Crystal record: Mg3Ir2CuIn3 (P-62m)

The starting structure is a calculated one from the Alexandria database (agm004504454).

Method
r2SCAN: meta-GGA DFT (our DFT code), gave the structure
PBEsol: plane-wave DFT (our DFT code), relaxed for itself
PET-MAD-S 1.6: machine-learned potential, relaxed for itself

Computing times, on virtual CPUs of a shared AMD EPYC server
Method | k-points | One run
r2SCAN (our DFT code) | 5×5×11 | 54 s on 1 CPU
r2SCAN (VASP) | 5×5×11 | not given
PBEsol (our DFT code) | 5×5×11 | 39 s on 1 CPU
r2SCAN+D3(BJ)-ATM (our DFT code) | 5×5×11 | 37 s on 1 CPU
TM (VASP) | 5×5×11 | not given
HSE06 (our DFT code) | 5×5×10 | 2 min on 6 CPUs
HSEsol (our DFT code) | 5×5×10 | 64 s on 6 CPUs
PET-MAD-S 1.6 | n/a | under 1 s on 1 CPU
One run is the wall time to compute the 9-atom cell from scratch, at fixed geometry with those k-points, plus any analysis of its bands, orbitals and charges, which differs between methods.

The density of states is a broadened average over interpolated bands, and can be 20% or more from the value at the Fermi level itself.

Structure
data_Mg3Ir2CuIn3
_symmetry_space_group_name_H-M 'P-62m'
_symmetry_Int_Tables_number 189
_cell_length_a 7.635
_cell_length_b 7.635
_cell_length_c 3.151
_cell_angle_alpha 90
_cell_angle_beta 90
_cell_angle_gamma 120
loop_
_atom_site_label
_atom_site_fract_x
_atom_site_fract_y
_atom_site_fract_z
Mg1 0 0.6104 0
Cu1 0 0 0
In1 0 0.2842 0.5
Ir1 0.3333 0.6667 0.5

Stability
At 0 K, PBEsol finds no imaginary vibration at the zone centre, though PET-MAD-S 1.6 finds it unstable, with imaginary vibration in a supercell of 36 atoms (down to 44i cm⁻¹).

Properties
Property | Method and value
Formation energy (eV/atom) | r2SCAN gives −0.248, PBEsol gives −0.194, PET-MAD-S 1.6 gives −0.261
Volume per atom (Å³) | r2SCAN gives 17.68, PBEsol gives 17.44, PET-MAD-S 1.6 gives 17.85
Bulk modulus (GPa) | PBEsol gives 104, PET-MAD-S 1.6 gives 95
Density of states at E_F (states/eV per atom) | r2SCAN gives 0.42, PBEsol gives 0.43
Shear modulus (GPa) | PBEsol gives 45, PET-MAD-S 1.6 gives 41

It has no band gap in r2SCAN. It has none in HSE06 or HSEsol either. With 7×7×15 k-points in place of 5×5×11, r2SCAN gives a density of states at E_F of 0.38 states/eV per atom.